Relaxed structures: Mg4Ag5Bi

In Mg4Ag5Bi, one Bi atom in 4 was replaced by Mn or Sb. All runs used one cell of 40 atoms, in which the atoms and the lattice relaxed.

Mg4Ag5Bi (P4/mmm), relaxed in r2SCAN:
{"group": "P4/mmm", "cell": {"a": 3.369, "c": 17.024}, "sites": [["Ag", "1c", 0.5, 0.5, 0], ["Ag", "2h", 0.5, 0.5, 0.1893], ["Ag", "2h", 0.5, 0.5, 0.3725], ["Bi", "1b", 0, 0, 0.5], ["Mg", "2g", 0, 0, 0.0944], ["Mg", "2g", 0, 0, 0.2813]]}

Mg4Ag5Bi (P4/mmm), relaxed in PBEsol:
{"group": "P4/mmm", "cell": {"a": 3.346, "c": 16.841}, "sites": [["Ag", "1c", 0.5, 0.5, 0], ["Ag", "2h", 0.5, 0.5, 0.1902], ["Ag", "2h", 0.5, 0.5, 0.3743], ["Bi", "1b", 0, 0, 0.5], ["Mg", "2g", 0, 0, 0.0948], ["Mg", "2g", 0, 0, 0.283]]}

Mg4Ag5Bi (P4/mmm), relaxed in HSE12s:
{"group": "P4/mmm", "cell": {"a": 3.401, "c": 17.105}, "sites": [["Ag", "1c", 0.5, 0.5, 0], ["Ag", "2h", 0.5, 0.5, 0.1907], ["Ag", "2h", 0.5, 0.5, 0.375], ["Bi", "1b", 0, 0, 0.5], ["Mg", "2g", 0, 0, 0.095], ["Mg", "2g", 0, 0, 0.2827]]}

Mg4Ag5Bi (P4/mmm), relaxed in HSE06:
{"group": "P4/mmm", "cell": {"a": 3.393, "c": 17.077}, "sites": [["Ag", "1c", 0.5, 0.5, 0], ["Ag", "2h", 0.5, 0.5, 0.1905], ["Ag", "2h", 0.5, 0.5, 0.3746], ["Bi", "1b", 0, 0, 0.5], ["Mg", "2g", 0, 0, 0.0949], ["Mg", "2g", 0, 0, 0.2826]]}

Mn substituting for Bi in Mg4Ag5Bi (P4/mmm), 1 in 4, spin-polarized, relaxed in r2SCAN:
{"group": "I4/mmm", "cell": {"a": 6.708, "c": 33.652}, "sites": [["Ag", "8f", 0.25, 0.25, 0.25], ["Ag", "16m", 0.2294, 0.2294, 0.0598], ["Ag", "16m", 0.2436, 0.2436, 0.3464], ["Bi", "2b", 0, 0, 0.5], ["Bi", "4c", 0, 0.5, 0], ["Mg", "4e", 0, 0, 0.1105], ["Mg", "4e", 0, 0, 0.2019], ["Mg", "4e", 0, 0, 0.2972], ["Mg", "4e", 0, 0, 0.397], ["Mg", "8g", 0, 0.5, 0.1071], ["Mg", "8g", 0, 0.5, 0.2022], ["Mn", "2a", 0, 0, 0]]}

Mn substituting for Bi in Mg4Ag5Bi (P4/mmm), 1 in 4, spin-polarized, relaxed in PBEsol:
{"group": "I4/mmm", "cell": {"a": 6.672, "c": 33.178}, "sites": [["Ag", "8f", 0.25, 0.25, 0.25], ["Ag", "16m", 0.2276, 0.2276, 0.0585], ["Ag", "16m", 0.2424, 0.2424, 0.347], ["Bi", "2b", 0, 0, 0.5], ["Bi", "4c", 0, 0.5, 0], ["Mg", "4e", 0, 0, 0.1101], ["Mg", "4e", 0, 0, 0.2016], ["Mg", "4e", 0, 0, 0.2974], ["Mg", "4e", 0, 0, 0.3986], ["Mg", "8g", 0, 0.5, 0.106], ["Mg", "8g", 0, 0.5, 0.2019], ["Mn", "2a", 0, 0, 0]]}

Sb substituting for Bi in Mg4Ag5Bi (P4/mmm), 1 in 4, relaxed in r2SCAN:
{"group": "I4/mmm", "cell": {"a": 6.736, "c": 33.913}, "sites": [["Ag", "8f", 0.25, 0.25, 0.25], ["Ag", "16m", 0.2433, 0.2433, 0.0629], ["Ag", "16m", 0.2474, 0.2474, 0.3451], ["Bi", "2b", 0, 0, 0.5], ["Bi", "4c", 0, 0.5, 0], ["Mg", "4e", 0, 0, 0.1106], ["Mg", "4e", 0, 0, 0.2026], ["Mg", "4e", 0, 0, 0.2972], ["Mg", "4e", 0, 0, 0.3928], ["Mg", "8g", 0, 0.5, 0.1089], ["Mg", "8g", 0, 0.5, 0.2026], ["Sb", "2a", 0, 0, 0]]}

Sb substituting for Bi in Mg4Ag5Bi (P4/mmm), 1 in 4, relaxed in PBEsol:
{"group": "I4/mmm", "cell": {"a": 6.688, "c": 33.579}, "sites": [["Ag", "8f", 0.25, 0.25, 0.25], ["Ag", "16m", 0.2425, 0.2425, 0.0619], ["Ag", "16m", 0.2469, 0.2469, 0.3456], ["Bi", "2b", 0, 0, 0.5], ["Bi", "4c", 0, 0.5, 0], ["Mg", "4e", 0, 0, 0.1099], ["Mg", "4e", 0, 0, 0.2023], ["Mg", "4e", 0, 0, 0.2974], ["Mg", "4e", 0, 0, 0.394], ["Mg", "8g", 0, 0.5, 0.108], ["Mg", "8g", 0, 0.5, 0.2024], ["Sb", "2a", 0, 0, 0]]}

Sb substituting for Bi in Mg4Ag5Bi (P4/mmm), 1 in 4, relaxed in HSE12s:
{"group": "I4/mmm", "cell": {"a": 6.797, "c": 34.094}, "sites": [["Ag", "8f", 0.25, 0.25, 0.25], ["Ag", "16m", 0.2442, 0.2442, 0.0616], ["Ag", "16m", 0.2479, 0.2479, 0.3458], ["Bi", "2b", 0, 0, 0.5], ["Bi", "4c", 0, 0.5, 0], ["Mg", "4e", 0, 0, 0.1097], ["Mg", "4e", 0, 0, 0.2024], ["Mg", "4e", 0, 0, 0.2976], ["Mg", "4e", 0, 0, 0.3932], ["Mg", "8g", 0, 0.5, 0.1082], ["Mg", "8g", 0, 0.5, 0.2023], ["Sb", "2a", 0, 0, 0]]}

Sb substituting for Bi in Mg4Ag5Bi (P4/mmm), 1 in 4, relaxed in HSE06:
{"group": "I4/mmm", "cell": {"a": 6.781, "c": 34.029}, "sites": [["Ag", "8f", 0.25, 0.25, 0.25], ["Ag", "16m", 0.244, 0.244, 0.0618], ["Ag", "16m", 0.2477, 0.2477, 0.3457], ["Bi", "2b", 0, 0, 0.5], ["Bi", "4c", 0, 0.5, 0], ["Mg", "4e", 0, 0, 0.1098], ["Mg", "4e", 0, 0, 0.2024], ["Mg", "4e", 0, 0, 0.2976], ["Mg", "4e", 0, 0, 0.3932], ["Mg", "8g", 0, 0.5, 0.1083], ["Mg", "8g", 0, 0.5, 0.2023], ["Sb", "2a", 0, 0, 0]]}
